Trigonal HfNbCS from first principles

This crystal was modelled from HfNbCS (P-6m2) by rearranging the Nb and Hf atoms into a pattern of space group P3m1.

Structure relaxed by r2SCAN in the program VASP. Relaxed separately: PBEsol (GPAW) and the machine-learned potential MACE-MPA-0.

Computing times, on virtual CPUs of a shared Intel Xeon server
Method | k-points | One run
r2SCAN (VASP) | 11×11×1 | not given
PBEsol (GPAW) | 11×11×1 | 2.5 min on 4 CPUs
r2SCAN-L (VASP) | 11×11×1 | not given
MACE-MPA-0 | n/a | under 1 s on 1 CPU
One run is the wall time to compute the 16-atom cell from scratch, at fixed geometry with those k-points, plus any analysis of its bands, orbitals and charges, which differs between methods.

The formation energy's elemental references include diamond-cubic C and the S8 molecule. The density of states is a broadened average over interpolated bands, and can be 20% or more from the value at the Fermi level itself.

The crystal is trigonal (P3m1). Its primitive cell in extended XYZ format, in Å:
16
Lattice="3.3551 0 0 -1.6776 2.9056 0 0 0 23.4429" pbc="T T T"
C 1.678 0.969 2.833
C 1.678 0.969 14.596
C 1.678 0.969 8.698
C 1.678 0.969 20.449
S 0 0 23.402
S 0 0 11.689
S 0 1.937 5.715
S 0 1.937 17.546
Nb 0 1.937 1.773
Nb 0 1.937 13.473
Nb 0 0 3.889
Nb 0 0 19.328
Hf 0 1.937 9.911
Hf 0 1.937 21.603
Hf 0 0 15.757
Hf 0 0 7.499

Property | r2SCAN | PBEsol | MACE-MPA-0
Formation energy (eV/atom) | −1.266 | −1.198 | −1.101
Volume per atom (Å³) | 14.28 | 13.92 | 14.33
Bulk modulus (GPa) | n/a | n/a | 185
Density of states within 0.4 eV of E_F (states/eV per atom) | 0.32 | 0.34 | n/a

It has no band gap in r2SCAN, and the states at the Fermi level are mainly Nb d and Hf d.

At 0 K, MACE-MPA-0 finds no imaginary vibration in a supercell of 64 atoms. In r2SCAN another ordering, of space group P-6m2, lies 4 meV/atom lower.